Magnetic moments of MgMn2F8 (I422)

The starting structure is that of CaCu2F8 (I422), with Cu replaced by Mn, and Ca replaced by Mg.

Method
VASP relaxed the atoms and the lattice in PBE+U, with PBE PAW potentials (F, Mg, Mn_pv), a 520 eV cutoff, Gaussian smearing of 0.05 eV, U = 3.9 eV on Mn d and 6×6×6 k-points along the computed cell's own vectors. r2SCAN was run once at that geometry, with no U, from the same starting spins. The spins are collinear and spin–orbit coupling is left out, so no moment has an orbital part. An atom's moment is the part within a sphere round it, so the atoms' moments needn't add up to the cell's. In a test, such moments on V to Ni lay typically 0.2 to 0.4 μB from measured ordered moments. In a test, a search of spin orders like the one below ended with antiparallel spins for three in four known antiferromagnets, and with parallel ones for seven in eight ferromagnets.

Computing times, on virtual CPUs of a shared Intel Xeon server
Method | k-points | Work | Runs | Total CPU time
PBE+U (VASP) | 6×6×6 | 1 cell of 11 atoms, relaxed | 7 | 71 min
r2SCAN (VASP) | 6×6×6 | 1 cell of 11 atoms, fixed geometry | 1 | 32 min
A total includes any relaxation, mostly from another method's geometry, and further runs for band edges, spin states, other properties or references, whose cells and meshes can differ.

A machine-learned potential finds that the relaxed structure, once disturbed, distorts and gains about 43 meV per atom or more. The PBE+U formation energy is against the pure elements, each relaxed by the same method but with no U on Mn. It includes the fitted corrections of Wang et al. (2021) that the Materials Project uses: −0.462 eV for each F and −1.668 eV for each Mn. In a test on known compounds, such values lay typically 0.05 eV per atom from measured enthalpies, and over 0.18 in one case of ten. It doesn't show whether the crystal is stable against other compounds.

Structure
The crystal is tetragonal (I422). Its 11-atom cell in extended XYZ format, in Å:
11
Lattice="-2.6319 2.6319 4.9629 2.6319 -2.6319 4.9629 2.6319 2.6319 -4.9629" pbc="T T T"
F -1.064 1.755 3.736
F 1.755 -1.064 6.19
F 0.877 3.696 1.227
F 1.567 0.877 1.227
F 3.696 0.877 -1.227
F 1.755 1.064 3.736
F 0.877 1.567 -1.227
F 1.064 1.755 6.19
Mg 0 0 0
Mn 0 2.632 2.481
Mn 2.632 0 2.481

Spin moments in μB, in the same order of atoms:
PBE+U: −0.01 −0.01 −0.01 0.01 −0.01 0.01 0.01 0.01 0.00 3.85 −3.85
r2SCAN: 0.00 0.00 0.00 0.00 0.00 0.00 0.00 0.00 0.00 3.76 −3.76

Results
Net spin moment of the 11-atom cell: PBE+U gives 0.00 μB, r2SCAN gives 0.00 μB
Formation energy: PBE+U gives −2.957 eV/atom
Volume: PBE+U gives 12.50 Å³ per atom

In PBE+U the state given has antiparallel spins that cancel, and a gap at the computed k-points. Its spins started with sizes of 5 μB on Mn. The crystal was first relaxed from a start with parallel spins, and two other patterns of signs were then tried at that geometry. The lower lay 12 meV per atom of Mn below the first state, so it was relaxed in its turn and is the one given. The first had parallel spins, with a net moment of 8.00 μB for this cell. An order that wasn't tried may lie lower. The relaxation kept the symmetry of the atoms and their starting spins. Any distortions of under 0.02 Å were then averaged out.